WCo7 (Fm-3m)

This crystal was modelled from WRh7 (Fm-3m) by replacing Rh by Cu, then replacing Cu by Co.

Method
r2SCAN: meta-GGA DFT (VASP), gave the structure
PBEsol: plane-wave DFT (Quantum ESPRESSO), relaxed for itself
PET-OMat-S: machine-learned potential, relaxed for itself
optB88-vdW: plane-wave DFT (VASP), at the r2SCAN geometry

Computing times, on virtual CPUs of a shared Intel Xeon server
Method | k-points | One run
r2SCAN (VASP) | 9×9×9 | not given
PBEsol (Quantum ESPRESSO) | 9×9×9 | 2.6 min on 8 CPUs
optB88-vdW (VASP) | 9×9×9 | not given
OFR2 (VASP) | 9×9×9 | not given
PET-OMat-S | n/a | under 1 s on 1 CPU
PBEsol+DMFT (w2dynamics) | 14×14×14 | not given
One run is the wall time to compute the 8-atom cell from scratch, at fixed geometry with those k-points, plus any analysis of its bands, orbitals and charges, which differs between methods. DMFT's k-points and times are for primitive cells, which can have fewer atoms, and one run covers its bands and all the iterations of its loop.

The density of states is a broadened average over interpolated bands, and can be 20% or more from the value at the Fermi level itself. The spins were started parallel, and another order may lie lower.

Structure
{"space_group": "Fm-3m (No. 225)", "abc_angstrom": [7.093, 7.093, 7.093], "angles": [90, 90, 90], "sites": [["Co", "4b", 0, 0, 0.5], ["Co", "24d", 0, 0.25, 0.25], ["W", "4a", 0, 0, 0]]}

Stability
At 0 K, PET-OMat-S finds no imaginary vibration in a supercell of 64 atoms. In r2SCAN it is unstable against its elements.

Properties
Formation energy (eV/atom): r2SCAN gives 0.148, PBEsol gives 0.062, PET-OMat-S gives 0.066
Spin moment per atom (μB): r2SCAN gives 1.10, PBEsol gives 1.02, optB88-vdW gives 0.94
Volume per atom (Å³): r2SCAN gives 11.15, PBEsol gives 10.89, PET-OMat-S gives 11.32
Bulk modulus (GPa): PET-OMat-S gives 187
Density of states at E_F (states/eV per atom): r2SCAN gives 0.89, PBEsol gives 0.92, optB88-vdW gives 1.12

It has no band gap in r2SCAN, and the states at the Fermi level are mainly Co d. Dynamical mean-field theory (PBEsol+DMFT in w2dynamics; U = 7.3 eV and J = 0.88 eV on Co d) describes the paramagnet at 600 K. Such results depend on U and J. The paramagnet is a Fermi liquid. It has a mass enhancement of 1.9 and unscreened d moments of up to 0.9 μB.